Relaxed structures: MoRh5

In MoRh5, every Rh atom was replaced by Co, Ru or Au. Each began in the structure of MoRh5, and the atoms and the lattice relaxed within its symmetry.

MoRh5 (Cmmm), relaxed in PBEsol:
{"group": "Cmmm", "cell": {"a": 3.805, "b": 11.335, "c": 3.824}, "sites": [["Mo", "2a", 0, 0, 0], ["Rh", "2c", 0, 0.5, 0.5], ["Rh", "4i", 0, 0.3392, 0], ["Rh", "4j", 0, 0.1658, 0.5]]}

MoRh5 (Cmmm), relaxed in HSE06:
{"group": "Cmmm", "cell": {"a": 3.802, "b": 11.313, "c": 3.829}, "sites": [["Mo", "2a", 0, 0, 0], ["Rh", "2c", 0, 0.5, 0.5], ["Rh", "4i", 0, 0.3403, 0], ["Rh", "4j", 0, 0.1646, 0.5]]}

MoRu5 (Cmmm), relaxed in r2SCAN:
{"group": "Cmmm", "cell": {"a": 3.805, "b": 11.506, "c": 3.804}, "sites": [["Mo", "2a", 0, 0, 0], ["Ru", "2c", 0, 0.5, 0.5], ["Ru", "4i", 0, 0.3307, 0], ["Ru", "4j", 0, 0.1682, 0.5]]}

MoRu5 (Cmmm), relaxed in HSE06:
{"group": "Cmmm", "cell": {"a": 3.78, "b": 11.454, "c": 3.77}, "sites": [["Mo", "2a", 0, 0, 0], ["Ru", "2c", 0, 0.5, 0.5], ["Ru", "4i", 0, 0.3297, 0], ["Ru", "4j", 0, 0.168, 0.5]]}

MoAu5 (Cmmm), spin-polarized, not the ground state, relaxed in PBEsol:
{"group": "Cmmm", "cell": {"a": 4.227, "b": 11.911, "c": 4.017}, "sites": [["Au", "2c", 0, 0.5, 0.5], ["Au", "4i", 0, 0.3355, 0], ["Au", "4j", 0, 0.1632, 0.5], ["Mo", "2a", 0, 0, 0]]}

MoAu5 (Cmmm), spin-polarized, not the ground state, relaxed in HSE06:
{"group": "Cmmm", "cell": {"a": 4.241, "b": 12.233, "c": 4.097}, "sites": [["Au", "2c", 0, 0.5, 0.5], ["Au", "4i", 0, 0.3348, 0], ["Au", "4j", 0, 0.1652, 0.5], ["Mo", "2a", 0, 0, 0]]}

MoAu5 (Cmmm), held on the lattice of MoRh5, spin-polarized, relaxed in r2SCAN:
{"group": "Cmmm", "cell": {"a": 3.824, "b": 11.386, "c": 3.848}, "sites": [["Au", "2c", 0, 0.5, 0.5], ["Au", "4i", 0, 0.3344, 0], ["Au", "4j", 0, 0.1648, 0.5], ["Mo", "2a", 0, 0, 0]]}

MoAu5 (Cmmm), held on the lattice of MoRh5, spin-polarized, relaxed in PBEsol:
{"group": "Cmmm", "cell": {"a": 3.805, "b": 11.334, "c": 3.824}, "sites": [["Au", "2c", 0, 0.5, 0.5], ["Au", "4i", 0, 0.3348, 0], ["Au", "4j", 0, 0.1647, 0.5], ["Mo", "2a", 0, 0, 0]]}

MoAu5 (Cmmm), held on the lattice of MoRh5, spin-polarized, relaxed in HSE06 (doubtful):
{"group": "Cmmm", "cell": {"a": 3.803, "b": 11.314, "c": 3.828}, "sites": [["Au", "2c", 0, 0.5, 0.5], ["Au", "4i", 0, 0.3346, 0], ["Au", "4j", 0, 0.1652, 0.5], ["Mo", "2a", 0, 0, 0]]}
